Computed properties of NaGaH4 (F-43m)

NaGaH4 was built from CsBH4 (F-43m) by replacing B by Ga, then replacing Cs by Na.

Structure relaxed by r2SCAN in our DFT code. Relaxed separately: the hybrid HSE06 (our DFT code) and PBEsol (Quantum ESPRESSO).

Computing times, on virtual CPUs of a shared Intel Xeon server
Method | k-points | One run
r2SCAN (our DFT code) | 6×6×6 | 39 s on 1 CPU
PBEsol (Quantum ESPRESSO) | 6×6×6 | not given
r2SCAN+D4 (our DFT code) | 6×6×6 | 25 s on 1 CPU
HISS (our DFT code) | 3×3×3 | 55 s on 1 CPU
HSE06 (our DFT code) | 3×3×3 | 49 s on 1 CPU
RPA@r2SCAN (VASP) | n/a | not given
One run is the wall time to compute the 6-atom cell from scratch, at fixed geometry with those k-points, plus any analysis of its bands, orbitals and charges, which differs between methods. Semilocal runs correct the energies, forces and stresses of HISS (our DFT code) and HSE06 (our DFT code) for a coarse k-mesh, and a single run's time leaves them out. The RPA's time for a cell covers about twenty starts of its program, on the primitive cell and several k-meshes, which count as one run.

A machine-learned potential finds that this structure, once disturbed, distorts and gains at least 58 meV per atom. The HSE06 k-mesh is coarse, which can put its gap about 0.05 eV off.

data_NaGaH4
_symmetry_space_group_name_H-M 'F-43m'
_symmetry_Int_Tables_number 216
_cell_length_a 6.879
_cell_length_b 6.879
_cell_length_c 6.879
_cell_angle_alpha 90
_cell_angle_beta 90
_cell_angle_gamma 90
loop_
_atom_site_label
_atom_site_fract_x
_atom_site_fract_y
_atom_site_fract_z
H1 0.1318 0.1318 0.3682
Ga1 0 0 0.5
Na1 0 0 0

Property | r2SCAN | HSE06 | PBEsol
Band gap (eV) | 4.94 | 5.55 | 4.14
Formation energy (eV/atom) | −0.090 | −0.061 | −0.073
Volume per atom (Å³) | 13.56 | 13.95 | 12.83
Mean static permittivity | n/a | n/a | 16.9
Bulk modulus (GPa) | n/a | n/a | 15
Harmonic-mean electron mass (m_e) | n/a | 0.501 | 0.429

In r2SCAN the gap is indirect; the valence edge is mainly H s and Ga p; the conduction edge is mainly H s and Ga p. PBEsol+D3(BJ) in the program VASP disagrees on the mean static permittivity, giving 11.5. GAM in the program VASP disagrees on the volume per atom, giving 15.04 Å³. The cohesive energies that follow leave out zero-point motion and spin-orbit coupling. Auxiliary-field quantum Monte Carlo (AFQMC, in our DFT code with VASP) gives a cohesive energy of 2.35 ± 0.06 eV/atom at the r2SCAN geometry, while PBEsol gives 2.31, r2SCAN gives 2.28, Hartree-Fock gives 1.63 and the RPA on Hartree-Fock's orbitals gives 2.16.

At 0 K, r2SCAN finds it unstable, with imaginary vibration at the zone centre (down to 414i cm⁻¹). The RPA's numerical error is about 5 meV per atom in a crystal with a clear gap and 15 in one without, or at times three times that, so it doesn't resolve smaller differences. In RPA@r2SCAN (VASP), at the r2SCAN geometry, this crystal's formation energy from the elements is −0.059 eV/atom.